Relaxed structures: WMoS4

One point defect at a time was put into WMoS4: S vacancy (next to 3 W); W vacancy; Cu interstitial. The perfect cell has 24 atoms. Its lattice was held, and the atoms relaxed.

A neutral Cu interstitial in WMoS4 (P-6m2), 24-atom cell, relaxed in PBE+D3(BJ) (GPAW):
{"group": "P3m1", "cell": {"a": 6.302, "c": 12.101}, "sites": [["Cu", "1c", "2/3", "1/3", 0.7099], ["Mo", "1c", "2/3", "1/3", 0.4875], ["Mo", "3d", 0.1641, 0.3282, 0.4861], ["S", "1a", 0, 0, 0.3552], ["S", "1a", 0, 0, 0.6183], ["S", "1c", "2/3", "1/3", 0.1354], ["S", "1c", "2/3", "1/3", 0.8839], ["S", "3d", 0.0173, 0.5087, 0.6175], ["S", "3d", 0.1657, 0.3315, 0.1364], ["S", "3d", 0.167, 0.3339, 0.8739], ["S", "3d", 0.5012, 0.0023, 0.3579], ["W", "1a", 0, 0, 0.0045], ["W", "3d", 0.0052, 0.5026, 0.0065]]}
